Cs2Rb3CuSb2 (R3m)

Cs2Rb3CuSb2 was derived from Cs5CuSb2 (R-3m) by replacing 60% of the Cs by Rb in an ordered pattern.

We optimised the atoms and lattice with plane-wave HSE06 in VASP, keeping the symmetry. We then ran TPSS (VASP) on the result. For comparison we relaxed it with r2SCAN (VASP) and the machine-learned potential SevenNet-0.

Computing times, on virtual CPUs of a shared Intel Xeon server
Method | k-points | One run
HSE06 (VASP) | 3×3×3 | 6.1 min on 16 CPUs
r2SCAN (VASP) | 5×5×5 | 3.7 min on 6 CPUs
TPSS (VASP) | 5×5×5 | 13 min on 2 CPUs
MN12-L (VASP) | 5×5×5 | 24 min on 6 CPUs
revM06 (VASP) | 3×3×3 | 3.2 min on 16 CPUs
SevenNet-0 | n/a | under 1 s on 1 CPU
One run is the wall time to compute the 8-atom cell from scratch, at fixed geometry with those k-points, plus any analysis of its bands, orbitals and charges, which differs between methods. Semilocal runs correct the energies, forces and stresses of HSE06 (VASP) for a coarse k-mesh, and a single run's time leaves them out.

Spin-orbit coupling is left out of the properties listed below, though the crystal holds Sb. The HSE06 k-mesh is coarse, which can put its gap about 0.05 eV off.

Trigonal, R3m (No. 160, hexagonal axes), with a = 6.321 Å, c = 29.328 Å
Cu 3a (0, 0, 0.5018)
Sb 3a (0, 0, 0.4161), 3a (0, 0, 0.5878)
Cs 3a (0, 0, 0.9985), 3a (0, 0, 0.8595)
Rb 3a (0, 0, 0.1359), 3a (0, 0, 0.2838), 3a (0, 0, 0.7167)

Property | Method and value
Band gap (eV) | HSE06 gives 1.42, r2SCAN gives 1.32, TPSS gives 0.98
Formation energy (eV/atom) | HSE06 gives −0.417, r2SCAN gives −0.489, SevenNet-0 gives −0.328
Volume per atom (Å³) | HSE06 gives 42.28, r2SCAN gives 41.59, SevenNet-0 gives 42.40
Bulk modulus (GPa) | SevenNet-0 gives 17
Harmonic-mean electron mass (m_e) | r2SCAN gives 0.216

In HSE06 the gap is indirect. revM06 typically makes a semiconductor's gap 1.3 eV too wide. The hybrid revM06 in the program VASP disagrees on the band gap, giving 2.54 eV. LDA in the program Quantum ESPRESSO disagrees on the band gap, giving 0.58 eV.

At 0 K, SevenNet-0 finds no imaginary vibration in a supercell of 32 atoms. Its HSE06 energy of mixing from Cs5CuSb2 and Rb5CuSb2 in the R-3m structure is −11 meV/atom.